Relaxed structures: CaCuZnAl

Films of CaCuZnAl with (11-20) faces were cut to different thicknesses. Each has the bulk's composition, and bare surfaces. Indices refer to the conventional cell of the ordered crystal (R3m). The in-plane lattice was held at the bulk's, and all atoms relaxed.

The (11-20) surface of CaCuZnAl (R3m), 4.2 Å film, relaxed in r2SCAN:
8
Lattice="7.0933 -0.0455 0 -1.9556 5.3284 0 0 0 15.1193" pbc="T T F"
Al -0.931 2.577 6.445
Zn 0.483 4.708 6.442
Cu 4.662 0.565 6.59
Ca 2.62 2.636 6.728
Ca -1.905 5.323 8.391
Cu 0.137 3.252 8.53
Zn 5.007 2.021 8.677
Al 1.638 5.219 8.674

The (11-20) surface of CaCuZnAl (R3m), 4.2 Å film, relaxed in PBEsol:
8
Lattice="7.0201 0.0002 0 -1.9015 5.263 0 0 0 15.1193" pbc="T T F"
Al -0.895 2.53 6.432
Zn 0.487 4.693 6.429
Cu 4.629 0.572 6.598
Ca 2.61 2.632 6.725
Ca 0.05 0.001 8.394
Cu 0.168 3.203 8.521
Zn 4.948 2.061 8.69
Al 1.664 5.161 8.688

The (11-20) surface of CaCuZnAl (R3m), 6.4 Å film, relaxed in r2SCAN:
12
Lattice="7.0933 -0.0455 0 -1.9556 5.3284 0 0 0 17.2386" pbc="T T F"
Al -0.869 2.531 6.446
Zn 0.472 4.727 6.378
Ca 2.611 2.655 6.541
Cu 4.623 0.602 6.558
Zn 4.942 2.108 8.619
Cu 0.185 3.177 8.619
Al 1.667 5.149 8.619
Ca -1.922 5.325 8.619
Cu 4.623 0.602 10.681
Ca 2.611 2.655 10.697
Al -0.869 2.531 10.793
Zn 0.472 4.727 10.861

The (11-20) surface of CaCuZnAl (R3m), 6.4 Å film, relaxed in PBEsol:
12
Lattice="7.0201 0.0002 0 -1.9015 5.263 0 0 0 17.2386" pbc="T T F"
Al -0.823 2.481 6.447
Zn 0.468 4.714 6.371
Cu 4.595 0.606 6.563
Ca 2.599 2.654 6.584
Zn 4.888 2.134 8.619
Cu 0.221 3.127 8.619
Al 1.671 5.118 8.619
Ca -1.871 5.254 8.619
Cu 4.595 0.606 10.676
Ca 2.599 2.654 10.655
Al -0.823 2.481 10.791
Zn 0.468 4.714 10.868

The (11-20) surface of CaCuZnAl (R3m), 8.5 Å film, relaxed in r2SCAN:
16
Lattice="7.0933 -0.0455 0 -1.9556 5.3284 0 0 0 19.3579" pbc="T T F"
Al -0.891 2.554 6.439
Zn 0.475 4.714 6.418
Ca 2.623 2.668 6.467
Cu 4.617 0.624 6.55
Zn 4.905 2.087 8.613
Cu 0.15 3.237 8.61
Al 1.775 5.095 8.618
Ca -1.943 5.325 8.568
Cu 4.675 0.55 10.748
Al -0.794 2.453 10.739
Zn 0.38 4.774 10.745
Ca 2.582 2.638 10.79
Cu 0.092 3.311 12.808
Ca 0.054 0.026 12.891
Zn 5 2.027 12.94
Al 1.678 5.195 12.919

The (11-20) surface of CaCuZnAl (R3m), 8.5 Å film, relaxed in PBEsol:
16
Lattice="7.0201 0.0002 0 -1.9015 5.263 0 0 0 19.3579" pbc="T T F"
Al -0.85 2.508 6.443
Zn 0.473 4.703 6.425
Ca 2.606 2.661 6.509
Cu 4.592 0.626 6.56
Zn 4.846 2.119 8.618
Cu 0.189 3.186 8.61
Al 1.793 5.053 8.625
Ca -1.889 5.26 8.579
Cu 4.65 0.554 10.748
Al -0.767 2.421 10.733
Zn 0.385 4.751 10.74
Ca 2.571 2.628 10.779
Ca 0.047 0.03 12.849
Cu 0.131 3.258 12.798
Zn 4.933 2.071 12.932
Al 1.709 5.139 12.915
